Relaxed structures: LaAlO3

The crystal structure of LaAlO3 was changed from I4/mcm to P63/mmc or R-3c. The composition was held, and the atoms and the lattice relaxed within each structure's symmetry.

LaAlO3 (P63/mmc), unstable to distortion according to a learned potential, relaxed in PBE (Quantum ESPRESSO):
{"group": "P6_3/mmc", "cell": {"a": 3.75, "c": 11.365}, "sites": [["Al", "2c", "1/3", "2/3", 0.25], ["La", "2a", 0, 0, 0], ["O", "2b", 0, 0, 0.25], ["O", "4f", "1/3", "2/3", 0.0935]]}

LaAlO3 (R-3c), relaxed in PBE (Quantum ESPRESSO):
{"group": "R-3c", "cell": {"a": 5.421, "c": 13.208}, "sites": [["Al", "6b", 0, 0, 0], ["La", "6a", 0, 0, 0.25], ["O", "18e", 0, 0.4604, 0.75]]}
